Ba2SiGe3 (C2221)

This crystal was built from BaGe2 (I41/amd) by replacing 25% of the Ge by Si in an ordered pattern.

Structure relaxed by PBEsol in the program VASP. Relaxed separately: the machine-learned potential PET-OMat-S.

Computing times, on virtual CPUs of a shared server
Method | k-points | One run
PBEsol (VASP) | 5×5×5 | 2.8 min on 4 CPUs
PET-OMat-S | n/a | under 1 s on 1 CPU
One run is the wall time to compute the 12-atom cell from scratch, at fixed geometry with those k-points, plus any analysis of its bands, orbitals and charges, which differs between methods.

The density of states is a broadened average over interpolated bands, and can be 20% or more from the value at the Fermi level itself.

Orthorhombic, C2221 (No. 20), with a = 6.650 Å, b = 14.507 Å, c = 6.651 Å
Ge 8c (0.240, 0.0848, 0.494), 4b (0, 0.3297, 1/4)
Si 4b (0, 0.1650, 1/4)
Ba 4b (0, 0.7490, 1/4), 4a (0.256, 0, 0)

Formation energy (eV/atom): PBEsol gives −0.504, PET-OMat-S gives −0.460
Volume per atom (Å³): PBEsol gives 26.74, PET-OMat-S gives 28.19
Bulk modulus (GPa): PET-OMat-S gives 39
Density of states within 0.4 eV of E_F (states/eV per atom): PBEsol gives 0.36

It has no band gap in PBEsol, and the states at the Fermi level are mainly Ge p and Ba d.

At 0 K, PET-OMat-S finds no imaginary vibration in a supercell of 48 atoms.